Relaxed structures: Ag2CuIn4

Films of Ag2CuIn4 were cut with (001) or (100) faces. Each has the bulk's composition, and bare surfaces. Indices refer to the conventional cell of the ordered crystal (C2/m). The in-plane lattice was held at the bulk's, and all atoms relaxed.

Ag2CuIn4 (C2/m), relaxed in PBEsol:
{"group": "C2/m", "cell": {"a": 12.363, "b": 4.329, "c": 5.708, "beta": 109.37}, "sites": [["Ag", "4i", 0.2135, 0, 0.3306], ["Cu", "2a", 0, 0, 0], ["In", "4i", 0.0516, 0.5, 0.298], ["In", "4i", 0.1632, 0, 0.7999]]}

The (001) surface of Ag2CuIn4 (C2/m), 10.5 Å film, relaxed in r2SCAN:
14
Lattice="6.611 -0.0426 0 -1.4115 4.1258 0 0 0 21.7245" pbc="T T F"
Ag 3.711 1.27 6.522
In 1.159 2.701 6.639
In 4.658 3.898 6.935
Cu 1.691 0.579 8.175
In 3.938 1.347 9.378
In 0.904 2.613 9.771
Ag 4.935 3.993 9.879
Ag 5.524 1.89 11.845
In 2.944 3.312 11.954
In 1.321 0.452 12.346
Cu 3.568 1.221 13.55
In 5.8 1.984 14.79
In 2.689 3.224 15.085
Ag 1.548 0.53 15.202

The (001) surface of Ag2CuIn4 (C2/m), 10.5 Å film, relaxed in PBEsol:
14
Lattice="6.5482 -0.0475 0 -1.4013 4.0961 0 0 0 21.7245" pbc="T T F"
Ag 3.645 1.247 6.552
In 1.131 2.675 6.657
In 4.57 3.851 6.985
Cu 1.657 0.567 8.19
In 3.894 1.332 9.39
In 0.882 2.589 9.776
Ag 4.88 3.957 9.895
Ag 5.475 1.873 11.83
In 2.925 3.288 11.949
In 1.314 0.449 12.335
Cu 3.551 1.215 13.535
In 5.785 1.979 14.739
In 2.675 3.203 15.067
Ag 1.563 0.535 15.173

The (100) surface of Ag2CuIn4 (C2/m), 11.9 Å film, relaxed in r2SCAN:
14
Lattice="5.7517 0 0 0 4.3605 0 0 0 24.0289" pbc="T T F"
Ag 2.401 2.18 6.745
In 5.389 2.18 7.12
In 2.001 0 8.528
Cu 3.551 2.18 9.093
In 5.018 0 9.665
In 1.709 2.18 11
Ag 4.543 2.18 11.633
Ag 0.44 0 12.396
In 3.274 0 13.029
In 5.717 2.18 14.364
Cu 1.433 0 14.936
In 2.983 2.18 15.501
In 5.346 0 16.909
Ag 2.582 0 17.284

The (100) surface of Ag2CuIn4 (C2/m), 11.9 Å film, relaxed in PBEsol:
14
Lattice="5.7082 0 0 0 4.3292 0 0 0 24.0289" pbc="T T F"
Ag 2.43 2.165 6.785
In 5.391 2.165 7.19
In 1.997 0 8.531
Cu 3.535 2.165 9.128
In 4.99 0 9.704
In 1.687 2.165 11.001
Ag 4.505 2.165 11.634
Ag 0.441 0 12.395
In 3.259 0 13.028
In 5.664 2.165 14.325
Cu 1.411 0 14.901
In 2.949 2.165 15.498
In 5.263 0 16.839
Ag 2.516 0 17.244
